Relaxed structures: Pb7S3Se4

In Pb7S3Se4, every Pb atom was replaced by Ge or Sn. Each began in the structure of Pb7S3Se4, and the atoms and the lattice relaxed within its symmetry.

Pb7S3Se4 (R3m), relaxed in r2SCAN (our DFT code):
{"group": "R3m", "cell": {"a": 4.306, "c": 73.824}, "sites": [["Pb", "3a", 0, 0, 0.0015], ["Pb", "3a", 0, 0, 0.1419], ["Pb", "3a", 0, 0, 0.2857], ["Pb", "3a", 0, 0, 0.4261], ["Pb", "3a", 0, 0, 0.5734], ["Pb", "3a", 0, 0, 0.7138], ["Pb", "3a", 0, 0, 0.8576], ["S", "3a", 0, 0, 0.07], ["S", "3a", 0, 0, 0.3576], ["S", "3a", 0, 0, 0.9295], ["Se", "3a", 0, 0, 0.2155], ["Se", "3a", 0, 0, 0.4998], ["Se", "3a", 0, 0, 0.6436], ["Se", "3a", 0, 0, 0.784]]}

Pb7S3Se4 (R3m), relaxed in PBEsol0 (our DFT code):
{"group": "R3m", "cell": {"a": 4.251, "c": 72.942}, "sites": [["Pb", "3a", 0, 0, 0.0015], ["Pb", "3a", 0, 0, 0.1419], ["Pb", "3a", 0, 0, 0.2856], ["Pb", "3a", 0, 0, 0.4261], ["Pb", "3a", 0, 0, 0.5734], ["Pb", "3a", 0, 0, 0.7138], ["Pb", "3a", 0, 0, 0.8576], ["S", "3a", 0, 0, 0.07], ["S", "3a", 0, 0, 0.3576], ["S", "3a", 0, 0, 0.9295], ["Se", "3a", 0, 0, 0.2155], ["Se", "3a", 0, 0, 0.4998], ["Se", "3a", 0, 0, 0.6436], ["Se", "3a", 0, 0, 0.7841]]}

Pb7S3Se4 (R3m), relaxed in HSE06 (our DFT code):
{"group": "R3m", "cell": {"a": 4.302, "c": 73.817}, "sites": [["Pb", "3a", 0, 0, 0.1424], ["Pb", "3a", 0, 0, 0.2862], ["Pb", "3a", 0, 0, 0.4266], ["Pb", "3a", 0, 0, 0.5738], ["Pb", "3a", 0, 0, 0.7144], ["Pb", "3a", 0, 0, 0.8581], ["Pb", "3a", 0, 0, 0.9985], ["S", "3a", 0, 0, 0.0705], ["S", "3a", 0, 0, 0.6424], ["S", "3a", 0, 0, 0.93], ["Se", "3a", 0, 0, 0.2159], ["Se", "3a", 0, 0, 0.3565], ["Se", "3a", 0, 0, 0.5002], ["Se", "3a", 0, 0, 0.7845]]}

Pb7S3Se4 (R3m), relaxed in LDA (CP2K):
{"group": "R3m", "cell": {"a": 4.187, "c": 71.735}, "sites": [["Pb", "3a", 0, 0, 0.0015], ["Pb", "3a", 0, 0, 0.1419], ["Pb", "3a", 0, 0, 0.2857], ["Pb", "3a", 0, 0, 0.4261], ["Pb", "3a", 0, 0, 0.5734], ["Pb", "3a", 0, 0, 0.7138], ["Pb", "3a", 0, 0, 0.8576], ["S", "3a", 0, 0, 0.07], ["S", "3a", 0, 0, 0.3576], ["S", "3a", 0, 0, 0.9295], ["Se", "3a", 0, 0, 0.2155], ["Se", "3a", 0, 0, 0.4998], ["Se", "3a", 0, 0, 0.6436], ["Se", "3a", 0, 0, 0.784]]}

Ge7S3Se4 (R3m), relaxed in PBEsol (our DFT code):
{"group": "R3m", "cell": {"a": 3.852, "c": 67.9}, "sites": [["Ge", "3a", 0, 0, 0.1405], ["Ge", "3a", 0, 0, 0.2846], ["Ge", "3a", 0, 0, 0.4246], ["Ge", "3a", 0, 0, 0.5724], ["Ge", "3a", 0, 0, 0.7126], ["Ge", "3a", 0, 0, 0.8564], ["Ge", "3a", 0, 0, 0.9966], ["S", "3a", 0, 0, 0.0723], ["S", "3a", 0, 0, 0.6442], ["S", "3a", 0, 0, 0.9322], ["Se", "3a", 0, 0, 0.2178], ["Se", "3a", 0, 0, 0.358], ["Se", "3a", 0, 0, 0.5018], ["Se", "3a", 0, 0, 0.7859]]}

Ge7S3Se4 (R3m), relaxed in r2SCAN (our DFT code) (doubtful: it relaxed to a cell whose proportions differ from the given one's by over 8%):
{"group": "R3m", "cell": {"a": 3.838, "c": 74.997}, "sites": [["Ge", "3a", 0, 0, 0.0046], ["Ge", "3a", 0, 0, 0.1453], ["Ge", "3a", 0, 0, 0.289], ["Ge", "3a", 0, 0, 0.4294], ["Ge", "3a", 0, 0, 0.5765], ["Ge", "3a", 0, 0, 0.7167], ["Ge", "3a", 0, 0, 0.8611], ["S", "3a", 0, 0, 0.0662], ["S", "3a", 0, 0, 0.3541], ["S", "3a", 0, 0, 0.9259], ["Se", "3a", 0, 0, 0.2127], ["Se", "3a", 0, 0, 0.4969], ["Se", "3a", 0, 0, 0.6406], ["Se", "3a", 0, 0, 0.781]]}

Ge7S3Se4 (R3m), relaxed in PBEsol0 (our DFT code):
{"group": "R3m", "cell": {"a": 3.823, "c": 70.603}, "sites": [["Ge", "3a", 0, 0, 0.004], ["Ge", "3a", 0, 0, 0.1446], ["Ge", "3a", 0, 0, 0.2882], ["Ge", "3a", 0, 0, 0.4287], ["Ge", "3a", 0, 0, 0.5759], ["Ge", "3a", 0, 0, 0.7162], ["Ge", "3a", 0, 0, 0.8604], ["S", "3a", 0, 0, 0.0671], ["S", "3a", 0, 0, 0.3548], ["S", "3a", 0, 0, 0.9266], ["Se", "3a", 0, 0, 0.2132], ["Se", "3a", 0, 0, 0.4975], ["Se", "3a", 0, 0, 0.6412], ["Se", "3a", 0, 0, 0.7816]]}

Ge7S3Se4 (R3m), relaxed in HSE06 (our DFT code):
{"group": "R3m", "cell": {"a": 3.85, "c": 73.17}, "sites": [["Ge", "3a", 0, 0, 0.0043], ["Ge", "3a", 0, 0, 0.145], ["Ge", "3a", 0, 0, 0.2886], ["Ge", "3a", 0, 0, 0.4292], ["Ge", "3a", 0, 0, 0.5761], ["Ge", "3a", 0, 0, 0.7166], ["Ge", "3a", 0, 0, 0.8607], ["S", "3a", 0, 0, 0.0667], ["S", "3a", 0, 0, 0.3543], ["S", "3a", 0, 0, 0.9261], ["Se", "3a", 0, 0, 0.2128], ["Se", "3a", 0, 0, 0.4972], ["Se", "3a", 0, 0, 0.6409], ["Se", "3a", 0, 0, 0.7814]]}

Ge7S3Se4 (R3m), relaxed in LDA (CP2K):
{"group": "R3m", "cell": {"a": 3.816, "c": 67.772}, "sites": [["Ge", "3a", 0, 0, 0.1402], ["Ge", "3a", 0, 0, 0.2844], ["Ge", "3a", 0, 0, 0.4245], ["Ge", "3a", 0, 0, 0.5722], ["Ge", "3a", 0, 0, 0.7124], ["Ge", "3a", 0, 0, 0.8562], ["Ge", "3a", 0, 0, 0.9964], ["S", "3a", 0, 0, 0.0725], ["S", "3a", 0, 0, 0.6445], ["S", "3a", 0, 0, 0.9324], ["Se", "3a", 0, 0, 0.218], ["Se", "3a", 0, 0, 0.3582], ["Se", "3a", 0, 0, 0.502], ["Se", "3a", 0, 0, 0.7861]]}

Sn7S3Se4 (R3m), relaxed in r2SCAN (our DFT code):
{"group": "R3m", "cell": {"a": 4.193, "c": 71.82}, "sites": [["S", "3a", 0, 0, 0.0704], ["S", "3a", 0, 0, 0.6423], ["S", "3a", 0, 0, 0.9302], ["Se", "3a", 0, 0, 0.2162], ["Se", "3a", 0, 0, 0.3564], ["Se", "3a", 0, 0, 0.5003], ["Se", "3a", 0, 0, 0.7844], ["Sn", "3a", 0, 0, 0.1423], ["Sn", "3a", 0, 0, 0.2862], ["Sn", "3a", 0, 0, 0.4264], ["Sn", "3a", 0, 0, 0.5741], ["Sn", "3a", 0, 0, 0.7143], ["Sn", "3a", 0, 0, 0.8582], ["Sn", "3a", 0, 0, 0.9984]]}

Sn7S3Se4 (R3m), relaxed in PBEsol0 (our DFT code):
{"group": "R3m", "cell": {"a": 4.147, "c": 70.769}, "sites": [["S", "3a", 0, 0, 0.0704], ["S", "3a", 0, 0, 0.6423], ["S", "3a", 0, 0, 0.9301], ["Se", "3a", 0, 0, 0.2162], ["Se", "3a", 0, 0, 0.3564], ["Se", "3a", 0, 0, 0.5002], ["Se", "3a", 0, 0, 0.7843], ["Sn", "3a", 0, 0, 0.1423], ["Sn", "3a", 0, 0, 0.2862], ["Sn", "3a", 0, 0, 0.4264], ["Sn", "3a", 0, 0, 0.5742], ["Sn", "3a", 0, 0, 0.7144], ["Sn", "3a", 0, 0, 0.8582], ["Sn", "3a", 0, 0, 0.9983]]}

Sn7S3Se4 (R3m), relaxed in HSE06 (our DFT code):
{"group": "R3m", "cell": {"a": 4.194, "c": 71.719}, "sites": [["S", "3a", 0, 0, 0.0699], ["S", "3a", 0, 0, 0.3577], ["S", "3a", 0, 0, 0.9296], ["Se", "3a", 0, 0, 0.2156], ["Se", "3a", 0, 0, 0.4998], ["Se", "3a", 0, 0, 0.6436], ["Se", "3a", 0, 0, 0.7839], ["Sn", "3a", 0, 0, 0.0016], ["Sn", "3a", 0, 0, 0.1418], ["Sn", "3a", 0, 0, 0.2856], ["Sn", "3a", 0, 0, 0.4259], ["Sn", "3a", 0, 0, 0.5736], ["Sn", "3a", 0, 0, 0.7138], ["Sn", "3a", 0, 0, 0.8577]]}

Sn7S3Se4 (R3m), relaxed in LDA (CP2K):
{"group": "R3m", "cell": {"a": 4.111, "c": 70.353}, "sites": [["S", "3a", 0, 0, 0.0704], ["S", "3a", 0, 0, 0.6423], ["S", "3a", 0, 0, 0.9302], ["Se", "3a", 0, 0, 0.2162], ["Se", "3a", 0, 0, 0.3564], ["Se", "3a", 0, 0, 0.5003], ["Se", "3a", 0, 0, 0.7843], ["Sn", "3a", 0, 0, 0.1423], ["Sn", "3a", 0, 0, 0.2862], ["Sn", "3a", 0, 0, 0.4264], ["Sn", "3a", 0, 0, 0.5741], ["Sn", "3a", 0, 0, 0.7143], ["Sn", "3a", 0, 0, 0.8582], ["Sn", "3a", 0, 0, 0.9984]]}

Sn7S3Se4 (R3m), held on the lattice of Pb7S3Se4, relaxed in PBEsol (our DFT code) (doubtful):
{"group": "R3m", "cell": {"a": 4.253, "c": 72.925}, "sites": [["S", "3a", 0, 0, 0.0698], ["S", "3a", 0, 0, 0.3576], ["S", "3a", 0, 0, 0.9294], ["Se", "3a", 0, 0, 0.2155], ["Se", "3a", 0, 0, 0.4997], ["Se", "3a", 0, 0, 0.6435], ["Se", "3a", 0, 0, 0.7838], ["Sn", "3a", 0, 0, 0.0017], ["Sn", "3a", 0, 0, 0.142], ["Sn", "3a", 0, 0, 0.2857], ["Sn", "3a", 0, 0, 0.4261], ["Sn", "3a", 0, 0, 0.5736], ["Sn", "3a", 0, 0, 0.7139], ["Sn", "3a", 0, 0, 0.8578]]}

Sn7S3Se4 (R3m), held on the lattice of Pb7S3Se4, relaxed in r2SCAN (our DFT code):
{"group": "R3m", "cell": {"a": 4.306, "c": 73.83}, "sites": [["S", "3a", 0, 0, 0.0673], ["S", "3a", 0, 0, 0.355], ["S", "3a", 0, 0, 0.9268], ["Se", "3a", 0, 0, 0.2134], ["Se", "3a", 0, 0, 0.4977], ["Se", "3a", 0, 0, 0.6414], ["Se", "3a", 0, 0, 0.7819], ["Sn", "3a", 0, 0, 0.0039], ["Sn", "3a", 0, 0, 0.1443], ["Sn", "3a", 0, 0, 0.288], ["Sn", "3a", 0, 0, 0.4285], ["Sn", "3a", 0, 0, 0.5758], ["Sn", "3a", 0, 0, 0.7161], ["Sn", "3a", 0, 0, 0.8601]]}

Sn7S3Se4 (R3m), held on the lattice of Pb7S3Se4, relaxed in PBEsol0 (our DFT code):
{"group": "R3m", "cell": {"a": 4.251, "c": 72.944}, "sites": [["S", "3a", 0, 0, 0.073], ["S", "3a", 0, 0, 0.6448], ["S", "3a", 0, 0, 0.9324], ["Se", "3a", 0, 0, 0.2179], ["Se", "3a", 0, 0, 0.3584], ["Se", "3a", 0, 0, 0.5022], ["Se", "3a", 0, 0, 0.7864], ["Sn", "3a", 0, 0, 0.1402], ["Sn", "3a", 0, 0, 0.2841], ["Sn", "3a", 0, 0, 0.4245], ["Sn", "3a", 0, 0, 0.5717], ["Sn", "3a", 0, 0, 0.7122], ["Sn", "3a", 0, 0, 0.856], ["Sn", "3a", 0, 0, 0.9964]]}

Sn7S3Se4 (R3m), held on the lattice of Pb7S3Se4, relaxed in HSE06 (our DFT code):
{"group": "R3m", "cell": {"a": 4.302, "c": 73.825}, "sites": [["S", "3a", 0, 0, 0.0731], ["S", "3a", 0, 0, 0.6449], ["S", "3a", 0, 0, 0.9325], ["Se", "3a", 0, 0, 0.2179], ["Se", "3a", 0, 0, 0.3585], ["Se", "3a", 0, 0, 0.5023], ["Se", "3a", 0, 0, 0.7866], ["Sn", "3a", 0, 0, 0.1401], ["Sn", "3a", 0, 0, 0.2839], ["Sn", "3a", 0, 0, 0.4244], ["Sn", "3a", 0, 0, 0.5716], ["Sn", "3a", 0, 0, 0.7121], ["Sn", "3a", 0, 0, 0.8558], ["Sn", "3a", 0, 0, 0.9963]]}

Sn7S3Se4 (R3m), held on the lattice of Pb7S3Se4, relaxed in LDA (CP2K):
{"group": "R3m", "cell": {"a": 4.187, "c": 71.731}, "sites": [["S", "3a", 0, 0, 0.0683], ["S", "3a", 0, 0, 0.3561], ["S", "3a", 0, 0, 0.928], ["Se", "3a", 0, 0, 0.2143], ["Se", "3a", 0, 0, 0.4985], ["Se", "3a", 0, 0, 0.6423], ["Se", "3a", 0, 0, 0.7827], ["Sn", "3a", 0, 0, 0.003], ["Sn", "3a", 0, 0, 0.1433], ["Sn", "3a", 0, 0, 0.287], ["Sn", "3a", 0, 0, 0.4274], ["Sn", "3a", 0, 0, 0.5749], ["Sn", "3a", 0, 0, 0.7152], ["Sn", "3a", 0, 0, 0.8591]]}
